Relaxed structures: YAlSe3

In YAlSe3, every Y atom was replaced by Sc, In or La. Each began in the structure of YAlSe3, and the atoms and the lattice relaxed within its symmetry.

InAlSe3 (P63/mmc), unstable to distortion according to a learned potential, relaxed in PBEsol (VASP):
{"group": "P6_3/mmc", "cell": {"a": 4.162, "c": 16.046}, "sites": [["Al", "2c", "1/3", "2/3", 0.25], ["In", "2a", 0, 0, 0], ["Se", "2b", 0, 0, 0.25], ["Se", "4f", "1/3", "2/3", 0.089]]}

InAlSe3 (P63/mmc), held on the lattice of YAlSe3, relaxed in PBEsol (VASP):
{"group": "P6_3/mmc", "cell": {"a": 4.264, "c": 15.96}, "sites": [["Al", "2c", "1/3", "2/3", 0.25], ["In", "2a", 0, 0, 0], ["Se", "2b", 0, 0, 0.25], ["Se", "4f", "1/3", "2/3", 0.0881]]}
